Relaxed structures: NaBH8O7

One point defect at a time was put into NaBH8O7: H vacancy (site 2 of 8); O vacancy (site 5 of 7). The perfect cell has 34 atoms. Its lattice was held, and the atoms relaxed.

NaBH8O7 (P-1), relaxed in PBE+D3(BJ) (VASP):
{"group": "P-1", "cell": {"a": 6.615, "b": 6.981, "c": 7.239, "alpha": 70.01, "beta": 79.7, "gamma": 64.75}, "sites": [["B", "2i", 0.1911, 0.4868, 0.3659], ["H", "2i", 0.1612, 0.4116, 0.8419], ["H", "2i", 0.1699, 0.8639, 0.3562], ["H", "2i", 0.1815, 0.0948, 0.3277], ["H", "2i", 0.1843, 0.5239, 0.0745], ["H", "2i", 0.2531, 0.076, 0.669], ["H", "2i", 0.3756, 0.4719, 0.7974], ["H", "2i", 0.406, 0.8204, 0.7433], ["H", "2i", 0.4931, 0.3206, 0.4973], ["Na", "1a", 0, 0, 0], ["Na", "1d", 0.5, 0, 0], ["O", "2i", 0.1026, 0.6059, 0.173], ["O", "2i", 0.1151, 0.6344, 0.4955], ["O", "2i", 0.1315, 0.2871, 0.4668], ["O", "2i", 0.2217, 0.9782, 0.2636], ["O", "2i", 0.2956, 0.3927, 0.9012], ["O", "2i", 0.3109, 0.9503, 0.7895], ["O", "2i", 0.4368, 0.3959, 0.3644]]}

A neutral H vacancy (site 2 of 8) in NaBH8O7 (P-1), 34-atom cell, spin-polarized, relaxed in PBE+D3(BJ) (VASP):
33
Lattice="6.614 0.0003 -0.1011 2.9765 6.3139 -0.0644 1.3978 2.1463 6.7702" pbc="T T T"
Na 6.193 6.302 -0.098
H 2.955 3.456 0.487
O 6.641 4.048 0.609
H 7.558 4.047 0.992
O 2.779 4.172 1.17
O 4.927 0.717 1.342
H 6.02 3.736 1.314
O 4.608 6.787 1.627
H 4.789 1.64 1.667
H 8.131 6.493 2.079
H 1.856 1.314 2.155
H 4.145 6.223 2.297
O 4.618 3.229 2.449
B 3.303 3.837 2.463
O 2.371 2.786 3.171
H 5.009 2.933 3.328
O 7.673 3.351 3.349
O 3.372 5.031 3.356
H 6.053 5.22 3.364
O 8.623 5.578 3.441
H 9.141 7.585 4.123
B 7.789 4.592 4.232
O 6.448 5.168 4.255
H 2.821 1.876 4.521
O 6.001 2.14 4.618
H 6.141 6.728 4.943
O 5.928 7.637 5.271
H 5.084 4.625 5.388
O 8.323 4.287 5.517
H 3.53 4.43 5.68
O 4.43 4.422 6.099
H 8.157 5.014 6.187
Na 7.895 2.184 6.569

A neutral O vacancy (site 5 of 7) in NaBH8O7 (P-1), 34-atom cell, relaxed in PBE+D3(BJ) (VASP):
33
Lattice="6.614 0.0003 -0.1011 2.9765 6.3139 -0.0644 1.3978 2.1463 6.7702" pbc="T T T"
H 2.906 3.481 0.457
O 6.576 4.049 0.574
H 7.48 4.075 0.98
O 2.78 4.208 1.13
O 4.931 0.693 1.343
H 5.955 3.797 1.302
O 1.629 0.562 1.595
H 4.795 1.622 1.65
H 1.873 1.39 2.072
H 8.141 6.489 2.091
H 4.263 6.26 2.229
O 4.604 3.223 2.395
B 3.281 3.855 2.433
O 2.394 2.841 3.138
H 4.934 2.99 3.287
O 7.672 3.473 3.304
O 3.458 5.067 3.3
O 8.73 5.669 3.514
H 6.783 2.336 4.218
B 7.853 4.652 4.185
H 6.739 5.199 4.161
H 9.077 7.222 4.336
H 2.803 1.848 4.419
O 6.183 1.806 4.813
H 6.214 6.724 4.841
H 4.589 4.777 5.139
O 5.935 7.601 5.168
O 8.296 4.264 5.517
H 3.291 4.335 5.835
O 4.288 4.423 5.998
H 8.08 4.97 6.196
Na 10.929 8.438 6.564
Na 4.657 2.143 6.676
